Relaxed structures: PtGa2

In PtGa2, one Pt atom in 8 was replaced by Co, Au or Pb. All runs used one cell of 24 atoms, in which the atoms and the lattice relaxed.

Co substituting for Pt in PtGa2 (Fm-3m), 1 in 8, relaxed in r2SCAN (VASP):
{"group": "Fm-3m", "cell": {"a": 11.787}, "sites": [["Co", "4a", 0, 0, 0], ["Ga", "32f", 0.1185, 0.1185, 0.1185], ["Ga", "32f", 0.126, 0.126, 0.374], ["Pt", "4b", 0, 0, 0.5], ["Pt", "24d", 0, 0.25, 0.25]]}

Co substituting for Pt in PtGa2 (Fm-3m), 1 in 8, relaxed in PBEsol (Quantum ESPRESSO):
{"group": "Fm-3m", "cell": {"a": 11.749}, "sites": [["Co", "4a", 0, 0, 0], ["Ga", "32f", 0.1187, 0.1187, 0.1187], ["Ga", "32f", 0.126, 0.126, 0.374], ["Pt", "4b", 0, 0, 0.5], ["Pt", "24d", 0, 0.25, 0.25]]}

Au substituting for Pt in PtGa2 (Fm-3m), 1 in 8, relaxed in r2SCAN (VASP):
{"group": "Fm-3m", "cell": {"a": 11.907}, "sites": [["Au", "4a", 0, 0, 0], ["Ga", "32f", 0.1245, 0.1245, 0.3755], ["Ga", "32f", 0.128, 0.128, 0.128], ["Pt", "4b", 0, 0, 0.5], ["Pt", "24d", 0, 0.25, 0.25]]}

Au substituting for Pt in PtGa2 (Fm-3m), 1 in 8, relaxed in PBEsol (Quantum ESPRESSO):
{"group": "Fm-3m", "cell": {"a": 11.868}, "sites": [["Au", "4a", 0, 0, 0], ["Ga", "32f", 0.1246, 0.1246, 0.3754], ["Ga", "32f", 0.1278, 0.1278, 0.1278], ["Pt", "4b", 0, 0, 0.5], ["Pt", "24d", 0, 0.25, 0.25]]}

Pb substituting for Pt in PtGa2 (Fm-3m), 1 in 8, relaxed in r2SCAN (VASP):
{"group": "Fm-3m", "cell": {"a": 12.057}, "sites": [["Ga", "32f", 0.1234, 0.1234, 0.3766], ["Ga", "32f", 0.1387, 0.1387, 0.1387], ["Pb", "4a", 0, 0, 0], ["Pt", "4b", 0, 0, 0.5], ["Pt", "24d", 0, 0.25, 0.25]]}

Pb substituting for Pt in PtGa2 (Fm-3m), 1 in 8, relaxed in PBEsol (Quantum ESPRESSO):
{"group": "Fm-3m", "cell": {"a": 12.025}, "sites": [["Ga", "32f", 0.1234, 0.1234, 0.3766], ["Ga", "32f", 0.1384, 0.1384, 0.1384], ["Pb", "4a", 0, 0, 0], ["Pt", "4b", 0, 0, 0.5], ["Pt", "24d", 0, 0.25, 0.25]]}
